Relaxed structures: Pd3Tl2S2

In Pd3Tl2S2, one Tl atom in 8 (8-fold site) was replaced by Ge, Cd or Sn. All runs used one cell of 28 atoms, in which the atoms and the lattice relaxed.

Pd3Tl2S2 (R-3m), relaxed in r2SCAN+rVV10+SOC:
{"group": "R-3m", "cell": {"a": 5.822, "c": 14.006}, "sites": [["Pd", "9d", 0, 0.5, 0.5], ["S", "6c", 0, 0, 0.2825], ["Tl", "3a", 0, 0, 0], ["Tl", "3b", 0, 0, 0.5]]}

Pd3Tl2S2 (R-3m), relaxed in HSE12:
{"group": "R-3m", "cell": {"a": 5.889, "c": 14.069}, "sites": [["Pd", "9d", 0, 0.5, 0.5], ["S", "6c", 0, 0, 0.2785], ["Tl", "3a", 0, 0, 0], ["Tl", "3b", 0, 0, 0.5]]}

Ge substituting for Tl (8-fold site) in Pd3Tl2S2 (R-3m), 1 in 8, relaxed in r2SCAN:
{"group": "R3m", "cell": {"a": 11.692, "c": 14.088}, "sites": [["Ge", "3a", 0, 0, 0.5301], ["Pd", "9b", 0.0837, 0.1674, 0.1654], ["Pd", "9b", 0.1685, 0.0843, 0.8269], ["Pd", "18c", 0.0904, 0.4234, 0.169], ["S", "3a", 0, 0, 0.2803], ["S", "3a", 0, 0, 0.71], ["S", "9b", 0.1686, 0.3372, 0.0525], ["S", "9b", 0.1691, 0.3381, 0.6136], ["Tl", "3a", 0, 0, 0.9961], ["Tl", "9b", 0.011, 0.5055, 0.0002], ["Tl", "9b", 0.1668, 0.3335, 0.8314]]}

Ge substituting for Tl (8-fold site) in Pd3Tl2S2 (R-3m), 1 in 8, relaxed in PBEsol:
{"group": "R3m", "cell": {"a": 11.52, "c": 13.913}, "sites": [["Ge", "3a", 0, 0, 0.5225], ["Pd", "9b", 0.0835, 0.1671, 0.1655], ["Pd", "9b", 0.168, 0.084, 0.8274], ["Pd", "18c", 0.0894, 0.4225, 0.1674], ["S", "3a", 0, 0, 0.2832], ["S", "3a", 0, 0, 0.709], ["S", "9b", 0.1679, 0.3357, 0.0498], ["S", "9b", 0.1685, 0.3369, 0.6147], ["Tl", "3a", 0, 0, 0.9964], ["Tl", "9b", 0.0078, 0.5039, 0.9993], ["Tl", "9b", 0.1668, 0.3336, 0.8315]]}

Ge substituting for Tl (8-fold site) in Pd3Tl2S2 (R-3m), 1 in 8, relaxed in r2SCAN+rVV10+SOC:
{"group": "R3m", "cell": {"a": 11.584, "c": 13.914}, "sites": [["Ge", "3a", 0, 0, 0.5242], ["Pd", "9b", 0.0835, 0.1669, 0.1655], ["Pd", "9b", 0.168, 0.084, 0.8265], ["Pd", "18c", 0.0893, 0.4224, 0.1678], ["S", "3a", 0, 0, 0.2838], ["S", "3a", 0, 0, 0.7071], ["S", "9b", 0.1679, 0.3357, 0.0495], ["S", "9b", 0.169, 0.338, 0.6151], ["Tl", "3a", 0, 0, 0.996], ["Tl", "9b", 0.009, 0.5045, 0.9994], ["Tl", "9b", 0.1668, 0.3336, 0.8314]]}

Ge substituting for Tl (8-fold site) in Pd3Tl2S2 (R-3m), 1 in 8, relaxed in HSE06:
{"group": "R3m", "cell": {"a": 11.723, "c": 14.005}, "sites": [["Ge", "3a", 0, 0, 0.5313], ["Pd", "9b", 0.0835, 0.167, 0.1642], ["Pd", "9b", 0.1688, 0.0844, 0.8265], ["Pd", "18c", 0.0887, 0.4215, 0.1682], ["S", "3a", 0, 0, 0.2778], ["S", "3a", 0, 0, 0.7116], ["S", "9b", 0.1687, 0.3373, 0.0533], ["S", "9b", 0.1687, 0.3374, 0.6113], ["Tl", "3a", 0, 0, 0.995], ["Tl", "9b", 0.0127, 0.5064, 0.9996], ["Tl", "9b", 0.1669, 0.3338, 0.8301]]}

Ge substituting for Tl (8-fold site) in Pd3Tl2S2 (R-3m), 1 in 8, relaxed in HSE12:
{"group": "R3m", "cell": {"a": 11.718, "c": 13.954}, "sites": [["Ge", "3a", 0, 0, 0.532], ["Pd", "9b", 0.0834, 0.1667, 0.1639], ["Pd", "9b", 0.169, 0.0845, 0.8266], ["Pd", "18c", 0.0882, 0.4209, 0.1683], ["S", "3a", 0, 0, 0.2777], ["S", "3a", 0, 0, 0.7117], ["S", "9b", 0.1686, 0.3373, 0.6114], ["S", "9b", 0.1687, 0.3374, 0.0532], ["Tl", "3a", 0, 0, 0.9947], ["Tl", "9b", 0.0137, 0.5068, 0.9996], ["Tl", "9b", 0.1669, 0.3338, 0.83]]}

Cd substituting for Tl (8-fold site) in Pd3Tl2S2 (R-3m), 1 in 8, relaxed in r2SCAN:
{"group": "R-3m", "cell": {"a": 11.742, "c": 14.109}, "sites": [["Cd", "3b", 0, 0, 0.5], ["Pd", "18g", 0, 0.2456, 0.5], ["Pd", "18h", 0.0839, 0.1677, 0.1694], ["S", "6c", 0, 0, 0.2833], ["S", "18h", 0.0001, 0.5, 0.2796], ["Tl", "3a", 0, 0, 0], ["Tl", "9d", 0, 0.5, 0.5], ["Tl", "9e", 0, 0.5, 0]]}

Cd substituting for Tl (8-fold site) in Pd3Tl2S2 (R-3m), 1 in 8, relaxed in PBEsol:
{"group": "R-3m", "cell": {"a": 11.571, "c": 13.946}, "sites": [["Cd", "3b", 0, 0, 0.5], ["Pd", "18g", 0, 0.2465, 0.5], ["Pd", "18h", 0.0837, 0.1674, 0.1681], ["S", "6c", 0, 0, 0.2839], ["S", "18h", 0.0006, 0.5003, 0.2816], ["Tl", "3a", 0, 0, 0], ["Tl", "9d", 0, 0.5, 0.5], ["Tl", "9e", 0, 0.5, 0]]}

Cd substituting for Tl (8-fold site) in Pd3Tl2S2 (R-3m), 1 in 8, relaxed in r2SCAN+rVV10+SOC:
{"group": "R-3m", "cell": {"a": 11.637, "c": 13.926}, "sites": [["Cd", "3b", 0, 0, 0.5], ["Pd", "18g", 0, 0.2467, 0.5], ["Pd", "18h", 0.0837, 0.1673, 0.169], ["S", "6c", 0, 0, 0.2858], ["S", "18h", 0.0001, 0.5001, 0.7181], ["Tl", "3a", 0, 0, 0], ["Tl", "9d", 0, 0.5, 0.5], ["Tl", "9e", 0, 0.5, 0]]}

Cd substituting for Tl (8-fold site) in Pd3Tl2S2 (R-3m), 1 in 8, relaxed in HSE06:
{"group": "R-3m", "cell": {"a": 11.764, "c": 14.054}, "sites": [["Cd", "3b", 0, 0, 0.5], ["Pd", "18g", 0, 0.247, 0.5], ["Pd", "18h", 0.0838, 0.1676, 0.1692], ["S", "6c", 0, 0, 0.2814], ["S", "18h", 0.0002, 0.5001, 0.2779], ["Tl", "3a", 0, 0, 0], ["Tl", "9d", 0, 0.5, 0.5], ["Tl", "9e", 0, 0.5, 0]]}

Cd substituting for Tl (8-fold site) in Pd3Tl2S2 (R-3m), 1 in 8, relaxed in HSE12:
{"group": "R-3m", "cell": {"a": 11.752, "c": 14.011}, "sites": [["Cd", "3b", 0, 0, 0.5], ["Pd", "18g", 0, 0.2474, 0.5], ["Pd", "18h", 0.0838, 0.1675, 0.1693], ["S", "6c", 0, 0, 0.2816], ["S", "18h", 0.0001, 0.5001, 0.2779], ["Tl", "3a", 0, 0, 0], ["Tl", "9d", 0, 0.5, 0.5], ["Tl", "9e", 0, 0.5, 0]]}

Sn substituting for Tl (8-fold site) in Pd3Tl2S2 (R-3m), 1 in 8, relaxed in r2SCAN:
{"group": "R-3m", "cell": {"a": 11.767, "c": 14.053}, "sites": [["Pd", "18g", 0, 0.246, 0.5], ["Pd", "18h", 0.0833, 0.1666, 0.1705], ["S", "6c", 0, 0, 0.2861], ["S", "18h", 0.0029, 0.5014, 0.7203], ["Sn", "3b", 0, 0, 0.5], ["Tl", "3a", 0, 0, 0], ["Tl", "9d", 0, 0.5, 0.5], ["Tl", "9e", 0, 0.5, 0]]}

Sn substituting for Tl (8-fold site) in Pd3Tl2S2 (R-3m), 1 in 8, relaxed in PBEsol:
{"group": "R-3m", "cell": {"a": 11.59, "c": 13.898}, "sites": [["Pd", "18g", 0, 0.2472, 0.5], ["Pd", "18h", 0.0833, 0.1665, 0.1696], ["S", "6c", 0, 0, 0.2869], ["S", "18h", 0.0026, 0.5013, 0.7182], ["Sn", "3b", 0, 0, 0.5], ["Tl", "3a", 0, 0, 0], ["Tl", "9d", 0, 0.5, 0.5], ["Tl", "9e", 0, 0.5, 0]]}

Sn substituting for Tl (8-fold site) in Pd3Tl2S2 (R-3m), 1 in 8, relaxed in r2SCAN+rVV10+SOC:
{"group": "R-3m", "cell": {"a": 11.651, "c": 13.901}, "sites": [["Pd", "18g", 0, 0.2469, 0.5], ["Pd", "18h", 0.0832, 0.1665, 0.1699], ["S", "6c", 0, 0, 0.288], ["S", "18h", 0.0028, 0.5014, 0.7178], ["Sn", "3b", 0, 0, 0.5], ["Tl", "3a", 0, 0, 0], ["Tl", "9d", 0, 0.5, 0.5], ["Tl", "9e", 0, 0.5, 0]]}

Sn substituting for Tl (8-fold site) in Pd3Tl2S2 (R-3m), 1 in 8, relaxed in HSE06:
{"group": "R-3m", "cell": {"a": 11.793, "c": 13.97}, "sites": [["Pd", "18g", 0, 0.2469, 0.5], ["Pd", "18h", 0.0833, 0.1666, 0.1705], ["S", "6c", 0, 0, 0.2846], ["S", "18h", 0.0027, 0.5014, 0.7218], ["Sn", "3b", 0, 0, 0.5], ["Tl", "3a", 0, 0, 0], ["Tl", "9d", 0, 0.5, 0.5], ["Tl", "9e", 0, 0.5, 0]]}

Sn substituting for Tl (8-fold site) in Pd3Tl2S2 (R-3m), 1 in 8, relaxed in HSE12:
{"group": "R-3m", "cell": {"a": 11.785, "c": 13.919}, "sites": [["Pd", "18g", 0, 0.247, 0.5], ["Pd", "18h", 0.0833, 0.1666, 0.1705], ["S", "6c", 0, 0, 0.2847], ["S", "18h", 0.0028, 0.5014, 0.7218], ["Sn", "3b", 0, 0, 0.5], ["Tl", "3a", 0, 0, 0], ["Tl", "9d", 0, 0.5, 0.5], ["Tl", "9e", 0, 0.5, 0]]}
